Relaxed structures: SrNiPb3

In SrNiPb3, a fraction x of the Pb atoms was replaced by Sn. Every composition used one cell of 5 atoms with 3 of these sites, and the atoms and the lattice relaxed.

SrNiSnPb2 (I4mm), relaxed in PBEsol (VASP):
{"group": "I4mm", "cell": {"a": 4.844, "c": 10.981}, "sites": [["Ni", "2a", 0, 0, 0.6524], ["Pb", "4b", 0, 0.5, 0.2444], ["Sn", "2a", 0, 0, 0.4296], ["Sr", "2a", 0, 0, 0.9921]]}

SrNiSn2Pb (Imm2), relaxed in PBEsol (VASP):
{"group": "Imm2", "cell": {"a": 4.726, "b": 4.838, "c": 10.884}, "sites": [["Ni", "2a", 0, 0, 0.3463], ["Pb", "2b", 0, 0.5, 0.257], ["Sn", "2a", 0, 0, 0.5721], ["Sn", "2b", 0, 0.5, 0.7545], ["Sr", "2a", 0, 0, 0.0072]]}
